Relaxed structures: Cs2NaRhF6

In Cs2NaRhF6, every Na atom was replaced by Li or K. Each began in the structure of Cs2NaRhF6, and the atoms and the lattice relaxed within its symmetry.

Cs2NaRhF6 (Fm-3m), relaxed in PBEsol (Quantum ESPRESSO):
{"group": "Fm-3m", "cell": {"a": 8.691}, "sites": [["Cs", "8c", 0.25, 0.25, 0.25], ["F", "24e", 0, 0, 0.2708], ["Na", "4a", 0, 0, 0], ["Rh", "4b", 0, 0, 0.5]]}

Cs2NaRhF6 (Fm-3m), relaxed in LDA (GPAW):
{"group": "Fm-3m", "cell": {"a": 8.498}, "sites": [["Cs", "8c", 0.25, 0.25, 0.25], ["F", "24e", 0, 0, 0.2676], ["Na", "4a", 0, 0, 0], ["Rh", "4b", 0, 0, 0.5]]}

Cs2NaRhF6 (Fm-3m), relaxed in SG4 (VASP):
{"group": "Fm-3m", "cell": {"a": 8.749}, "sites": [["Cs", "8c", 0.25, 0.25, 0.25], ["F", "24e", 0, 0, 0.2716], ["Na", "4a", 0, 0, 0], ["Rh", "4b", 0, 0, 0.5]]}

Cs2NaRhF6 (Fm-3m), relaxed in MS2 (GPAW):
{"group": "Fm-3m", "cell": {"a": 8.788}, "sites": [["Cs", "8c", 0.25, 0.25, 0.25], ["F", "24e", 0, 0, 0.2703], ["Na", "4a", 0, 0, 0], ["Rh", "4b", 0, 0, 0.5]]}

Cs2NaRhF6 (Fm-3m), relaxed in optB88-vdW (SIESTA):
{"group": "Fm-3m", "cell": {"a": 8.743}, "sites": [["Cs", "8c", 0.25, 0.25, 0.25], ["F", "24e", 0, 0, 0.2685], ["Na", "4a", 0, 0, 0], ["Rh", "4b", 0, 0, 0.5]]}

Cs2LiRhF6 (Fm-3m), unstable to distortion according to a learned potential, relaxed in PBEsol (Quantum ESPRESSO):
{"group": "Fm-3m", "cell": {"a": 8.499}, "sites": [["Cs", "8c", 0.25, 0.25, 0.25], ["F", "24e", 0, 0, 0.2644], ["Li", "4a", 0, 0, 0], ["Rh", "4b", 0, 0, 0.5]]}

Cs2LiRhF6 (Fm-3m), unstable to distortion according to a learned potential, relaxed in r2SCAN (VASP):
{"group": "Fm-3m", "cell": {"a": 8.544}, "sites": [["Cs", "8c", 0.25, 0.25, 0.25], ["F", "24e", 0, 0, 0.2639], ["Li", "4a", 0, 0, 0], ["Rh", "4b", 0, 0, 0.5]]}

Cs2LiRhF6 (Fm-3m), unstable to distortion according to a learned potential, relaxed in LDA (GPAW):
{"group": "Fm-3m", "cell": {"a": 8.328}, "sites": [["Cs", "8c", 0.25, 0.25, 0.25], ["F", "24e", 0, 0, 0.2614], ["Li", "4a", 0, 0, 0], ["Rh", "4b", 0, 0, 0.5]]}

Cs2LiRhF6 (Fm-3m), unstable to distortion according to a learned potential, relaxed in SG4 (VASP):
{"group": "Fm-3m", "cell": {"a": 8.548}, "sites": [["Cs", "8c", 0.25, 0.25, 0.25], ["F", "24e", 0, 0, 0.2651], ["Li", "4a", 0, 0, 0], ["Rh", "4b", 0, 0, 0.5]]}

Cs2LiRhF6 (Fm-3m), unstable to distortion according to a learned potential, relaxed in MS2 (GPAW):
{"group": "Fm-3m", "cell": {"a": 8.607}, "sites": [["Cs", "8c", 0.25, 0.25, 0.25], ["F", "24e", 0, 0, 0.2644], ["Li", "4a", 0, 0, 0], ["Rh", "4b", 0, 0, 0.5]]}

Cs2LiRhF6 (Fm-3m), unstable to distortion according to a learned potential, relaxed in optB88-vdW (SIESTA):
{"group": "Fm-3m", "cell": {"a": 8.559}, "sites": [["Cs", "8c", 0.25, 0.25, 0.25], ["F", "24e", 0, 0, 0.262], ["Li", "4a", 0, 0, 0], ["Rh", "4b", 0, 0, 0.5]]}

Cs2KRhF6 (Fm-3m), relaxed in HSE06 (VASP):
{"group": "Fm-3m", "cell": {"a": 9.139}, "sites": [["Cs", "8c", 0.25, 0.25, 0.25], ["F", "24e", 0, 0, 0.2827], ["K", "4a", 0, 0, 0], ["Rh", "4b", 0, 0, 0.5]]}

Cs2KRhF6 (Fm-3m), relaxed in PBEsol (Quantum ESPRESSO):
{"group": "Fm-3m", "cell": {"a": 9.006}, "sites": [["Cs", "8c", 0.25, 0.25, 0.25], ["F", "24e", 0, 0, 0.2799], ["K", "4a", 0, 0, 0], ["Rh", "4b", 0, 0, 0.5]]}

Cs2KRhF6 (Fm-3m), relaxed in LDA (GPAW):
{"group": "Fm-3m", "cell": {"a": 8.803}, "sites": [["Cs", "8c", 0.25, 0.25, 0.25], ["F", "24e", 0, 0, 0.2771], ["K", "4a", 0, 0, 0], ["Rh", "4b", 0, 0, 0.5]]}

Cs2KRhF6 (Fm-3m), relaxed in SG4 (VASP):
{"group": "Fm-3m", "cell": {"a": 9.081}, "sites": [["Cs", "8c", 0.25, 0.25, 0.25], ["F", "24e", 0, 0, 0.281], ["K", "4a", 0, 0, 0], ["Rh", "4b", 0, 0, 0.5]]}

Cs2KRhF6 (Fm-3m), relaxed in MS2 (GPAW):
{"group": "Fm-3m", "cell": {"a": 9.116}, "sites": [["Cs", "8c", 0.25, 0.25, 0.25], ["F", "24e", 0, 0, 0.2798], ["K", "4a", 0, 0, 0], ["Rh", "4b", 0, 0, 0.5]]}

Cs2KRhF6 (Fm-3m), relaxed in optB88-vdW (SIESTA):
{"group": "Fm-3m", "cell": {"a": 9.052}, "sites": [["Cs", "8c", 0.25, 0.25, 0.25], ["F", "24e", 0, 0, 0.2779], ["K", "4a", 0, 0, 0], ["Rh", "4b", 0, 0, 0.5]]}
